Computed properties of PbGe3 (P-4m2)

PbGe3 was derived from SnGe3 (P-4m2; itself made from Ge by substitution) by replacing Sn by Pb.

Method
We optimised the atoms and lattice with plane-wave PBE in our DFT code, keeping the symmetry. For comparison we relaxed it with the machine-learned potential SevenNet-l3i5 and LDA (VASP).

Computing times, on virtual CPUs of a shared Intel Xeon (Granite Rapids) server
Method | k-points | One run
PBE (our DFT code) | 9×9×6 | 59 s on 1 CPU
LDA (VASP) | 9×9×6 | not given
r2SCAN+rVV10 (VASP) | 9×9×6 | not given
SevenNet-l3i5 | n/a | under 1 s on 1 CPU
One run is the wall time to compute the 4-atom cell from scratch, at fixed geometry with those k-points, plus any analysis of its bands, orbitals and charges, which differs between methods.

The density of states is a broadened average over interpolated bands, and can be 20% or more from the value at the Fermi level itself.

Structure
The crystal is tetragonal (P-4m2). Its primitive cell in extended XYZ format, in Å:
4
Lattice="0 0 4.2901 -4.2901 0 0 0 -6.1888 0" pbc="T T T"
Ge 0 0 0
Ge 0 -1.389 2.145
Ge -2.145 -4.8 0
Pb -2.145 -3.094 2.145

Stability
At 0 K, PBE finds no imaginary vibration at the zone centre. In PBE it is unstable against its elements.

Properties
Formation energy (eV/atom): PBE gives 0.175, SevenNet-l3i5 gives 0.147, LDA gives 0.194
Volume per atom (Å³): PBE gives 28.48, SevenNet-l3i5 gives 28.33, LDA gives 26.72
Bulk modulus (GPa): PBE gives 44, SevenNet-l3i5 gives 50
Density of states at E_F (states/eV per atom): PBE gives 0.14, LDA gives 0.12
Shear modulus (GPa): PBE gives 25, SevenNet-l3i5 gives 14
Debye temperature from elasticity (K): PBE gives 218, SevenNet-l3i5 gives 164
Highest phonon at Γ (cm⁻¹): PBE gives 225, SevenNet-l3i5 gives 214

It has no band gap in PBE, and the states at the Fermi level are mainly Ge p and Pb p.